Computed properties of CoMg4Zn4 (P-6)

CoMg4Zn4 was modelled from CoIn8 (P-62m) by replacing In by Zn, then replacing 50% of the Zn by Mg in an ordered pattern.

How was it computed?
We optimised the atoms and lattice with plane-wave r2SCAN in VASP, keeping the symmetry. For comparison we relaxed it with PBEsol (VASP) and the machine-learned potential PET-OMat-S.

Computing times, on virtual CPUs of a shared Intel Xeon server
Method | k-points | One run
r2SCAN (VASP) | 5×5×12 | not given
r2SCAN (GPAW) | 5×5×12 | 6.7 min on 4 CPUs
PBEsol (VASP) | 5×5×12 | not given
r2SCAN-L (VASP) | 5×5×12 | not given
PET-OMat-S | n/a | under 1 s on 1 CPU
One run is the wall time to compute the 9-atom cell from scratch, at fixed geometry with those k-points, plus any analysis of its bands, orbitals and charges, which differs between methods.

A machine-learned potential finds that this structure, once disturbed, distorts and gains at least 59 meV per atom. The properties listed below are for a state with no moment on Co. The density of states is a broadened average over interpolated bands, and can be 20% or more from the value at the Fermi level itself.

Where are the atoms?
The crystal is hexagonal (P-6). Its primitive cell in fractional coordinates:
a, b, c = 7.631, 7.631, 2.913 Å; α, β, γ = 90°, 90°, 120°
Co 0 0 0
Mg 0.3333 0.6667 0.5
Mg 0.7324 0.0073 0.5
Mg 0.2749 0.2676 0.5
Mg 0.9927 0.7251 0.5
Zn 0.6667 0.3333 0.5
Zn 0.354 0.005 0
Zn 0.651 0.646 0
Zn 0.995 0.349 0

What is known of its stability?
At 0 K, PET-OMat-S finds it unstable, with imaginary vibration at the zone centre (down to 35i cm⁻¹). In r2SCAN it is unstable against its elements.

What does the calculation predict?
Formation energy (eV/atom): r2SCAN gives 0.069, PBEsol gives 0.042, PET-OMat-S gives 0.021
Volume per atom (Å³): r2SCAN gives 16.32, PBEsol gives 16.26, PET-OMat-S gives 17.09
Bulk modulus (GPa): PET-OMat-S gives 50
Density of states within 0.4 eV of E_F (states/eV per atom): r2SCAN gives 0.46, PBEsol gives 0.53

It has no band gap in r2SCAN.